Crystal record: ZnSbO2F (P21/m)

ZnSbO2F was derived from CdSbO2F (P21/m) by replacing Cd by Zn.

How was it computed?
The geometry is from rVV10 (our DFT code, 420 eV cutoff) under symmetry constraints. Single-point runs followed with the hybrid HSE06 (our DFT code) and the hybrid DD-r2SCANH+SOC (our DFT code). Values from r2SCAN+rVV10 (VASP) follow a separate relaxation.

Computing times, on virtual CPUs of a shared AMD EPYC server
Method | k-points | One run
rVV10 (our DFT code) | 5×6×3 | 24 s on 1 CPU
MS-PBEl (VASP) | 5×6×3 | not given
r2SCAN+rVV10 (VASP) | 5×6×3 | not given
HSE06 (our DFT code) | 3×3×2 | 33 s on 1 CPU
DD-r2SCANH+SOC (our DFT code) | 3×3×2 | 2.8 min on 2 CPUs
HSE06+BSE (VASP) | 5×7×4 | not given
One run is the wall time to compute the 10-atom cell from scratch, at fixed geometry with those k-points, plus any analysis of its bands, orbitals and charges, which differs between methods. One run of DD-r2SCANH+SOC (our DFT code) leaves out the run for its permittivity. The time of a method with +BSE in its name includes its semilocal bands and screening, but not the run whose gap it borrows.

DD-r2SCANH is a dielectric-dependent global hybrid on r2SCAN, whose share of exact exchange is 1/ε∞. By the cell's electronic permittivity in r2SCAN, 1/ε∞ is 24.0%. The geometry comes from the rVV10 functional, which tends to make lattice constants too large, by up to about 3%.

Where are the atoms?
{"space_group": "P21/m (No. 11)", "abc_angstrom": [4.966, 3.941, 7.277], "angles": [90, 91, 90], "sites": [["O", "2e", 0.0377, 0.25, 0.8963], ["O", "2e", 0.01, 0.25, 0.3584], ["F", "2e", 0.4629, 0.25, 0.6678], ["Zn", "2e", 0.1577, 0.75, 0.3848], ["Sb", "2e", 0.7712, 0.25, 0.1294]]}

Zn has 1 F at 1.93 and 4 O at 2.06 to 2.25 Å; Sb has 4 O at 2.03 to 2.20 Å.

What does the calculation predict?
Property | Method and value
Band gap (eV) | rVV10 gives 2.87, HSE06 gives 4.06, DD-r2SCANH+SOC gives 4.97, r2SCAN+rVV10 gives 3.33
Formation energy (eV/atom) | rVV10 gives −1.753
Volume per atom (Å³) | rVV10 gives 14.24, r2SCAN+rVV10 gives 13.25
Bulk modulus (GPa) | rVV10 gives 61
Harmonic-mean electron mass (m_e) | rVV10 gives 0.705
Harmonic-mean hole mass (m_e) | rVV10 gives 1.59
Shear modulus (GPa) | rVV10 gives 27

In rVV10 the gap is nearly direct; the valence edge is mainly O p, Sb s and Sb p; the conduction edge is mainly Sb p and Zn s. Excitons were added by the Bethe-Salpeter equation (HSE06+BSE, in VASP), on r2SCAN bands moved rigidly to the gap of HSE06. The equation's k-mesh and limited bands can put its refractive index 5% off, or 10% near the absorption edge. HSE06's gap is often 1 to 3 eV too narrow in a wide-gap crystal, and about 1 eV in a thin film, which puts the excitons too low by as much, and an index up to 15% too high. In HSE06+BSE, the mean refractive index at 589 nm is 2.23.

What is known of its stability?
At 0 K, rVV10 finds no imaginary vibration at the zone centre.